Relaxed structures: In3Al2P3As2

Films of In3Al2P3As2 with (11-20) faces were cut to different thicknesses. Each has the bulk's composition, and bare surfaces. Indices refer to the conventional cell of the ordered crystal (R3m). The in-plane lattice was held at the bulk's, and all atoms relaxed.

The (11-20) surface of In3Al2P3As2 (R3m), 4.1 Å film, relaxed in PBEsol:
20
Lattice="16.9372 0 0 -0.9885 7.0178 0 0 0 15.0459" pbc="T T F"
As 11.138 0.185 6.062
As 4.224 1.605 6.095
P 14.236 3.108 6.257
P 7.008 4.32 6.469
P 0.064 5.752 6.474
In 13.397 0.917 7.164
Al 6.281 2.232 7.243
Al 16.267 3.671 7.255
In 9.276 5.064 7.277
In 2.335 6.481 7.274
Al 16.761 0.162 7.791
In 9.77 1.555 7.769
In 2.829 2.972 7.772
Al 5.787 5.741 7.803
In 12.903 4.426 7.882
P 7.502 0.811 8.577
P 0.558 2.243 8.572
P 13.742 6.617 8.789
As 10.644 3.694 8.984
As 3.73 5.114 8.951

The (11-20) surface of In3Al2P3As2 (R3m), 6.1 Å film, relaxed in PBEsol:
30
Lattice="16.9372 0 0 -0.9885 7.0178 0 0 0 17.0919" pbc="T T F"
As 10.915 0.427 6.104
As 4.052 1.847 6.13
P 14.176 3.228 6.243
P 6.844 4.463 6.455
P -0.143 5.908 6.454
In 13.403 0.895 6.785
In 9.273 5.028 6.794
In 2.284 6.48 6.791
Al 6.295 2.244 6.99
Al 16.327 3.675 6.996
P 7.451 0.836 8.546
In 10.043 1.155 8.546
P 0.546 2.265 8.546
In 3.124 2.602 8.546
As 10.705 3.701 8.546
In 13.333 4.073 8.546
As 3.698 5.15 8.546
Al 6.15 5.402 8.546
P 13.705 6.599 8.546
Al -0.855 6.847 8.546
Al 6.295 2.244 10.102
Al 16.327 3.675 10.096
In 13.403 0.895 10.307
In 9.273 5.028 10.298
In 2.284 6.48 10.301
P 6.844 4.463 10.637
P -0.143 5.908 10.638
P 14.176 3.228 10.849
As 10.915 0.427 10.988
As 4.052 1.847 10.962

The (11-20) surface of In3Al2P3As2 (R3m), 8.2 Å film, relaxed in PBEsol:
40
Lattice="16.9372 0 0 -0.9885 7.0178 0 0 0 19.1378" pbc="T T F"
As 10.974 0.395 5.987
As 4.072 1.822 6.042
P 14.153 3.237 6.218
P 6.809 4.475 6.523
P -0.103 5.901 6.516
In 13.385 0.935 6.893
In 9.218 5.105 6.911
In 2.298 6.534 6.938
Al 6.217 2.28 7.122
Al 16.246 3.71 7.125
In 9.975 1.26 8.285
In 2.999 2.693 8.303
In 13.187 4.158 8.39
Al 6.1 5.483 8.531
Al -0.878 6.91 8.504
P 7.439 0.888 8.59
P 0.476 2.311 8.612
As 10.596 3.768 8.636
P 13.7 6.636 8.601
As 3.661 5.184 8.665
As 11.09 0.259 10.502
As 4.155 1.675 10.473
P 14.194 3.127 10.537
P 6.945 4.397 10.548
P -0.018 5.82 10.525
Al 6.594 1.974 10.607
Al -0.384 3.401 10.634
In 13.682 0.649 10.748
In 2.505 6.202 10.835
In 9.481 4.769 10.853
Al 16.74 0.202 12.013
Al 5.722 5.789 12.016
In 9.713 1.596 12.226
In 2.793 3.025 12.2
In 12.89 4.444 12.245
P 7.304 0.966 12.615
P 0.391 2.392 12.622
P 13.659 6.746 12.919
As 3.577 5.331 13.096
As 10.479 3.904 13.151
